Relaxed structures: MnCo2Al

The outermost plane of Al on both faces of a (110) film of MnCo2Al was replaced by Si, Zn or Sn. The film has 20 atoms in its cell. They relaxed, at the in-plane lattice that an earlier step gave it.

A (110) film of MnCo2Al, about 10 Å thick, spin-polarized, relaxed in PBEsol:
20
Lattice="3.9773 0 0 0 5.6248 0 0 0 20.9544" pbc="T T F"
Al 1.989 0 6.409
Mn 1.989 2.812 6.507
Co 0 1.405 6.59
Co 0 4.22 6.59
Mn 0 0 8.462
Co 1.989 1.392 8.482
Al 0 2.812 8.522
Co 1.989 4.233 8.482
Al 1.989 0 10.477
Co 0 1.387 10.477
Mn 1.989 2.812 10.477
Co 0 4.238 10.477
Al 0 2.812 12.432
Mn 0 0 12.492
Co 1.989 1.392 12.472
Co 1.989 4.233 12.472
Co 0 1.405 14.365
Mn 1.989 2.812 14.447
Co 0 4.22 14.365
Al 1.989 0 14.546

A (110) film of MnCo2Al, about 10 Å thick, spin-polarized, relaxed in r2SCAN:
20
Lattice="3.9773 0 0 0 5.6248 0 0 0 20.9544" pbc="T T F"
Co 0 1.385 6.39
Co 0 4.239 6.39
Al 1.989 0 6.525
Mn 1.989 2.812 6.51
Mn 0 0 8.443
Al 0 2.812 8.448
Co 1.989 1.411 8.484
Co 1.989 4.214 8.484
Al 1.989 0 10.477
Co 0 1.413 10.477
Mn 1.989 2.812 10.477
Co 0 4.212 10.477
Mn 0 0 12.512
Co 1.989 1.411 12.47
Al 0 2.812 12.506
Co 1.989 4.214 12.47
Al 1.989 0 14.429
Mn 1.989 2.812 14.445
Co 0 1.385 14.564
Co 0 4.239 14.564

A (110) film of MnCo2Al, about 10 Å thick, with Si for the outermost Al, spin-polarized, relaxed in PBEsol:
20
Lattice="3.9773 0 0 0 5.6248 0 0 0 21.1379" pbc="T T F"
Mn 1.989 2.812 6.549
Si 1.989 0 6.656
Co 0 1.296 6.667
Co 0 4.329 6.667
Mn 0 0 8.609
Co 1.989 1.391 8.561
Al 0 2.812 8.556
Co 1.989 4.234 8.561
Al 1.989 0 10.569
Co 0 1.418 10.569
Mn 1.989 2.812 10.569
Co 0 4.207 10.569
Mn 0 0 12.529
Co 1.989 1.391 12.577
Al 0 2.812 12.582
Co 1.989 4.234 12.577
Si 1.989 0 14.482
Co 0 1.296 14.471
Co 0 4.329 14.471
Mn 1.989 2.812 14.589

A (110) film of MnCo2Al, about 10 Å thick, with Si for the outermost Al, spin-polarized, relaxed in r2SCAN:
20
Lattice="3.9773 0 0 0 5.6248 0 0 0 21.1379" pbc="T T F"
Co 0 1.291 6.505
Mn 1.989 2.812 6.539
Co 0 4.334 6.505
Si 1.989 0 6.737
Co 1.989 1.407 8.548
Al 0 2.812 8.52
Co 1.989 4.218 8.548
Mn 0 0 8.579
Al 1.989 0 10.569
Co 0 1.425 10.569
Mn 1.989 2.812 10.569
Co 0 4.2 10.569
Mn 0 0 12.558
Co 1.989 1.407 12.59
Al 0 2.812 12.618
Co 1.989 4.218 12.59
Si 1.989 0 14.401
Co 0 1.291 14.633
Mn 1.989 2.812 14.599
Co 0 4.334 14.633

A (110) film of MnCo2Al, about 10 Å thick, with Zn for the outermost Al, spin-polarized, relaxed in PBEsol:
20
Lattice="3.9773 0 0 0 5.6248 0 0 0 21.1379" pbc="T T F"
Zn 1.989 0 6.473
Mn 1.989 2.812 6.623
Co 0 1.402 6.699
Co 0 4.222 6.699
Mn 0 0 8.553
Co 1.989 1.399 8.582
Al 0 2.812 8.619
Co 1.989 4.225 8.582
Al 1.989 0 10.569
Co 0 1.386 10.569
Mn 1.989 2.812 10.569
Co 0 4.239 10.569
Al 0 2.812 12.519
Mn 0 0 12.585
Co 1.989 1.399 12.556
Co 1.989 4.225 12.556
Co 0 1.402 14.439
Co 0 4.222 14.439
Mn 1.989 2.812 14.514
Zn 1.989 0 14.665

A (110) film of MnCo2Al, about 10 Å thick, with Zn for the outermost Al, spin-polarized, relaxed in r2SCAN (doubtful):
20
Lattice="3.9773 0 0 0 5.6248 0 0 0 21.1379" pbc="T T F"
Co 0 1.425 6.48
Co 0 4.2 6.48
Zn 1.989 0 6.551
Mn 1.989 2.812 6.616
Mn 0 0 8.53
Co 1.989 1.411 8.575
Al 0 2.812 8.555
Co 1.989 4.214 8.575
Al 1.989 0 10.569
Co 0 1.414 10.569
Mn 1.989 2.812 10.569
Co 0 4.211 10.569
Mn 0 0 12.608
Co 1.989 1.411 12.563
Al 0 2.812 12.583
Co 1.989 4.214 12.563
Mn 1.989 2.812 14.522
Zn 1.989 0 14.586
Co 0 1.425 14.658
Co 0 4.2 14.658

A (110) film of MnCo2Al, about 10 Å thick, with Sn for the outermost Al, spin-polarized, relaxed in PBEsol:
20
Lattice="3.9773 0 0 0 5.6248 0 0 0 21.1379" pbc="T T F"
Sn 1.989 0 6.171
Mn 1.989 2.812 6.593
Co 0 1.473 6.691
Co 0 4.151 6.691
Mn 0 0 8.565
Co 1.989 1.383 8.552
Al 0 2.812 8.642
Co 1.989 4.241 8.552
Al 1.989 0 10.569
Co 0 1.378 10.569
Mn 1.989 2.812 10.569
Co 0 4.247 10.569
Al 0 2.812 12.496
Mn 0 0 12.573
Co 1.989 1.383 12.586
Co 1.989 4.241 12.586
Co 0 1.473 14.447
Co 0 4.151 14.447
Mn 1.989 2.812 14.545
Sn 1.989 0 14.967

A (110) film of MnCo2Al, about 10 Å thick, with Sn for the outermost Al, spin-polarized, relaxed in r2SCAN:
20
Lattice="3.9773 0 0 0 5.6248 0 0 0 21.1379" pbc="T T F"
Sn 1.989 0 6.223
Co 0 1.477 6.54
Co 0 4.148 6.54
Mn 1.989 2.812 6.61
Co 1.989 1.391 8.55
Co 1.989 4.234 8.55
Mn 0 0 8.555
Al 0 2.812 8.583
Al 1.989 0 10.569
Co 0 1.408 10.569
Mn 1.989 2.812 10.569
Co 0 4.217 10.569
Mn 0 0 12.583
Co 1.989 1.391 12.588
Al 0 2.812 12.555
Co 1.989 4.234 12.588
Mn 1.989 2.812 14.528
Co 0 1.477 14.598
Co 0 4.148 14.598
Sn 1.989 0 14.915
